Relaxed structures: Au2Pb

In Au2Pb, a fraction x of the Pb atoms was replaced by Bi. Every composition used one cell of 6 atoms with 2 of these sites, and the atoms and the lattice relaxed.

Au2Pb (Fd-3m), relaxed in r2SCAN (VASP):
{"group": "Fd-3m", "origin": 2, "cell": {"a": 8.051}, "sites": [["Au", "16c", 0, 0, 0], ["Pb", "8b", 0.125, 0.125, 0.625]]}

Au4BiPb (F-43m), relaxed in r2SCAN (VASP):
{"group": "F-43m", "cell": {"a": 8.044}, "sites": [["Au", "16e", 0.125, 0.125, 0.375], ["Bi", "4d", 0.25, 0.25, 0.75], ["Pb", "4a", 0, 0, 0]]}

Au4BiPb (F-43m), relaxed in PBEsol (VASP):
{"group": "F-43m", "cell": {"a": 7.951}, "sites": [["Au", "16e", 0.1249, 0.1249, 0.3751], ["Bi", "4d", 0.25, 0.25, 0.75], ["Pb", "4a", 0, 0, 0]]}

Au2Bi (Fd-3m), relaxed in r2SCAN (VASP):
{"group": "Fd-3m", "origin": 2, "cell": {"a": 8.03}, "sites": [["Au", "16c", 0, 0, 0], ["Bi", "8b", 0.125, 0.125, 0.625]]}
